Relaxed structures: BaTiO3

In BaTiO3, one Ti atom in 7 was replaced by Fe or In. All runs used one cell of 35 atoms, in which the atoms and the lattice relaxed.

Fe substituting for Ti in BaTiO3 (R3m), 1 in 7, spin-polarized, relaxed in PBEsol (VASP):
{"group": "R3", "cell": {"a": 14.796, "c": 6.856}, "sites": [["Ba", "3a", 0, 0, 0.0068], ["Ba", "9b", 0.0473, 0.2363, 0.6691], ["Ba", "9b", 0.1446, 0.7137, 0.0048], ["Fe", "3a", 0, 0, 0.5046], ["O", "9b", 0.0228, 0.1153, 0.3456], ["O", "9b", 0.0235, 0.6188, 0.3391], ["O", "9b", 0.071, 0.3553, 0.0106], ["O", "9b", 0.0722, 0.8581, 0.008], ["O", "9b", 0.1171, 0.0938, 0.6711], ["O", "9b", 0.1667, 0.8331, 0.3415], ["O", "9b", 0.1908, 0.4527, 0.6747], ["Ti", "9b", 0.0481, 0.238, 0.1659], ["Ti", "9b", 0.1432, 0.7145, 0.4997]]}

In substituting for Ti in BaTiO3 (R3m), 1 in 7, spin-polarized, relaxed in PBEsol (VASP):
{"group": "R3", "cell": {"a": 15.025, "c": 6.962}, "sites": [["Ba", "3a", 0, 0, 0.9946], ["Ba", "9b", 0.0483, 0.8099, 0.6656], ["Ba", "9b", 0.1412, 0.4274, 0.9983], ["In", "3a", 0, 0, 0.4949], ["O", "9b", 0.0021, 0.503, 0.9885], ["O", "9b", 0.0225, 0.4024, 0.3257], ["O", "9b", 0.0234, 0.8986, 0.3112], ["O", "9b", 0.0696, 0.7131, 0.9864], ["O", "9b", 0.0719, 0.2164, 0.9903], ["O", "9b", 0.1273, 0.025, 0.6693], ["O", "9b", 0.1906, 0.7415, 0.6566], ["Ti", "9b", 0.0485, 0.8077, 0.1716], ["Ti", "9b", 0.1434, 0.4309, 0.5058]]}
